Relaxed structures: Ga7Te10

In Ga7Te10, one Te atom in 20 (site 1 of 5) was replaced by Al, Ge or Pb. All runs used one cell of 34 atoms, in which the atoms and the lattice relaxed.

Al substituting for Te (site 1 of 5) in Ga7Te10 (R32), 1 in 20, relaxed in PBEsol:
{"group": "R3", "cell": {"a": 14.193, "c": 17.428}, "sites": [["Al", "3a", 0, 0, 0.3545], ["Ga", "3a", 0, 0, 0.0731], ["Ga", "3a", 0, 0, 0.9331], ["Ga", "9b", 0.0025, 0.4199, 0.2476], ["Ga", "9b", 0.0092, 0.4251, 0.7461], ["Ga", "9b", 0.0798, 0.1811, 0.2858], ["Ga", "9b", 0.1927, 0.081, 0.7317], ["Te", "3a", 0, 0, 0.6645], ["Te", "9b", 0.0323, 0.4675, 0.3971], ["Te", "9b", 0.0467, 0.8576, 0.1342], ["Te", "9b", 0.0834, 0.733, 0.3187], ["Te", "9b", 0.1289, 0.365, 0.9316], ["Te", "9b", 0.1632, 0.007, 0.4922], ["Te", "9b", 0.1866, 0.713, 0.5401]]}

Ge substituting for Te (site 1 of 5) in Ga7Te10 (R32), 1 in 20, relaxed in PBEsol:
{"group": "R3", "cell": {"a": 14.229, "c": 17.485}, "sites": [["Ga", "3a", 0, 0, 0.0729], ["Ga", "3a", 0, 0, 0.9329], ["Ga", "9b", 0.001, 0.4187, 0.2481], ["Ga", "9b", 0.0081, 0.4232, 0.7484], ["Ga", "9b", 0.0773, 0.1843, 0.2824], ["Ga", "9b", 0.1918, 0.0791, 0.7313], ["Ge", "3a", 0, 0, 0.3353], ["Te", "3a", 0, 0, 0.6639], ["Te", "9b", 0.0314, 0.4673, 0.3972], ["Te", "9b", 0.0474, 0.858, 0.1335], ["Te", "9b", 0.0818, 0.7376, 0.3242], ["Te", "9b", 0.1296, 0.3635, 0.9337], ["Te", "9b", 0.1624, 0.0024, 0.4933], ["Te", "9b", 0.1888, 0.7141, 0.5396]]}

Pb substituting for Te (site 1 of 5) in Ga7Te10 (R32), 1 in 20, relaxed in PBEsol:
{"group": "R3", "cell": {"a": 14.38, "c": 17.51}, "sites": [["Ga", "3a", 0, 0, 0.0742], ["Ga", "3a", 0, 0, 0.9341], ["Ga", "9b", 0.0072, 0.4204, 0.7478], ["Ga", "9b", 0.0862, 0.1992, 0.2794], ["Ga", "9b", 0.088, 0.3356, 0.5824], ["Ga", "9b", 0.1891, 0.0773, 0.732], ["Pb", "3a", 0, 0, 0.3398], ["Te", "3a", 0, 0, 0.6646], ["Te", "9b", 0.0324, 0.4672, 0.3979], ["Te", "9b", 0.0503, 0.8591, 0.131], ["Te", "9b", 0.0847, 0.7311, 0.3236], ["Te", "9b", 0.1268, 0.3639, 0.9332], ["Te", "9b", 0.1656, 0.0002, 0.4949], ["Te", "9b", 0.1897, 0.1433, 0.8736]]}
